Relaxed structures: Ga5P3As2

In Ga5P3As2, every Ga atom was replaced by Al or In. Each began in the structure of Ga5P3As2, and the atoms and the lattice relaxed within its symmetry.

Al5P3As2 (R3m), held on the lattice of Ga5P3As2, relaxed in PBE (VASP) (doubtful):
{"group": "R3m", "cell": {"a": 3.959, "c": 48.537}, "sites": [["Al", "3a", 0, 0, 0.2017], ["Al", "3a", 0, 0, 0.4009], ["Al", "3a", 0, 0, 0.6], ["Al", "3a", 0, 0, 0.7992], ["Al", "3a", 0, 0, 0.9984], ["As", "3a", 0, 0, 0.0494], ["As", "3a", 0, 0, 0.8502], ["P", "3a", 0, 0, 0.2509], ["P", "3a", 0, 0, 0.4501], ["P", "3a", 0, 0, 0.6493]]}
